Crystal record: MgZnSi2O6 (R3)

MgZnSi2O6 was modelled from MgZnSn2O6 (R3; itself made from ZnSnO3 by substitution) by replacing Sn by Si.

The geometry is from PBE (GPAW, 800 eV cutoff) under symmetry constraints. Single-point runs followed with the hybrid HSE03 (VASP) and mBJ (VASP). Values from the machine-learned potential MACE-MPA-0 follow a separate relaxation.

Computing times, on virtual CPUs of a shared server
Method | k-points | One run
PBE (GPAW) | 6×6×6 | 5.4 min on 2 CPUs
mBJ (VASP) | 6×6×6 | not given
HSE03 (VASP) | 3×3×3 | not given
MACE-MPA-0 | n/a | under 1 s on 1 CPU
One run is the wall time to compute the 10-atom cell from scratch, at fixed geometry with those k-points, plus any analysis of its bands, orbitals and charges, which differs between methods.

The HSE03 k-mesh misses a band edge, which was reached by a step of 0.12 eV along the PBE bands.

Trigonal, R3 (No. 146, hexagonal axes), with a = 4.805 Å, c = 13.872 Å
O 9b (0.3228, 0.0422, 0.2412), 9b (0.3435, 0.3000, 0.0957)
Mg 3a (0, 0, 0.3605)
Zn 3a (0, 0, 0.6302)
Si 3a (0, 0, 0.8399), 3a (0, 0, 0.1586)

Mg has 6 O at 2.02 to 2.21 Å; Zn has 6 O at 1.99 to 2.36 Å; Si has 6 O at 1.78 to 1.86 Å.

Property | Method and value
Band gap (eV) | PBE gives 4.31, HSE03 gives 5.96, mBJ gives 6.21
Formation energy (eV/atom) | PBE gives −2.367, MACE-MPA-0 gives −2.573
Volume per atom (Å³) | PBE gives 9.25, MACE-MPA-0 gives 9.18
Bulk modulus (GPa) | MACE-MPA-0 gives 179

In PBE the gap is indirect; the valence edge is mainly O p; the conduction edge is mainly O s and Zn s.

At 0 K, MACE-MPA-0 finds no imaginary vibration in a supercell of 80 atoms.